Relaxed structures: Zr2Pt3S2Se8

A uniaxial stress strained Zr2Pt3S2Se8 along [11-20]. Positive strain is tensile. Indices refer to the conventional cell of the ordered crystal (P-3m1). The atoms and the rest of the lattice relaxed, so that the only stress is the imposed one.

Zr2Pt3S2Se8 (P-3m1), +1.2% uniaxial strain along [11-20], relaxed in PBE+D3(BJ) (VASP):
{"group": "C2/m", "cell": {"a": 6.418, "b": 3.762, "c": 26.79, "beta": 90.41}, "sites": [["Pt", "2a", 0, 0, 0], ["Pt", "4i", 0.0004, 0, 0.409], ["S", "4i", 0.1666, 0.5, 0.8508], ["Se", "4i", 0.166, 0.5, 0.6397], ["Se", "4i", 0.1664, 0.5, 0.0484], ["Se", "4i", 0.1668, 0.5, 0.4571], ["Se", "4i", 0.1674, 0.5, 0.2623], ["Zr", "4i", 0.0002, 0, 0.7989]]}

Zr2Pt3S2Se8 (P-3m1), +2.4% uniaxial strain along [11-20], relaxed in PBE+D3(BJ) (VASP):
{"group": "C2/m", "cell": {"a": 6.396, "b": 3.807, "c": 26.68, "beta": 90.86}, "sites": [["Pt", "2a", 0, 0, 0], ["Pt", "4i", 0.0008, 0, 0.4091], ["S", "4i", 0.1664, 0.5, 0.8506], ["Se", "4i", 0.1656, 0.5, 0.6395], ["Se", "4i", 0.1664, 0.5, 0.0483], ["Se", "4i", 0.1672, 0.5, 0.4571], ["Se", "4i", 0.1687, 0.5, 0.2624], ["Zr", "4i", 0.0002, 0, 0.7988]]}

Zr2Pt3S2Se8 (P-3m1), +3.6% uniaxial strain along [11-20], relaxed in PBE+D3(BJ) (VASP):
{"group": "C2/m", "cell": {"a": 6.375, "b": 3.852, "c": 26.57, "beta": 91.3}, "sites": [["Pt", "2a", 0, 0, 0], ["Pt", "4i", 0.0009, 0, 0.4091], ["S", "4i", "1/6", 0.5, 0.8505], ["Se", "4i", 0.1654, 0.5, 0.6393], ["Se", "4i", 0.1664, 0.5, 0.0482], ["Se", "4i", 0.1674, 0.5, 0.457], ["Se", "4i", 0.1695, 0.5, 0.2625], ["Zr", "4i", 0.0006, 0, 0.7988]]}

Zr2Pt3S2Se8 (P-3m1), +3.6% uniaxial strain along [11-20], other dimensions held, relaxed in PBE+D3(BJ) (VASP):
{"group": "C2/m", "cell": {"a": 6.439, "b": 3.852, "c": 26.871, "beta": 90.0}, "sites": [["Pt", "2a", 0, 0, 0], ["Pt", "4i", 0.0046, 0, 0.5901], ["S", "4i", 0.1575, 0.5, 0.1511], ["Se", "4i", 0.1586, 0.5, 0.3622], ["Se", "4i", 0.1633, 0.5, 0.9526], ["Se", "4i", 0.168, 0.5, 0.543], ["Se", "4i", 0.1708, 0.5, 0.7377], ["Zr", "4i", 0.0051, 0, 0.7981]]}
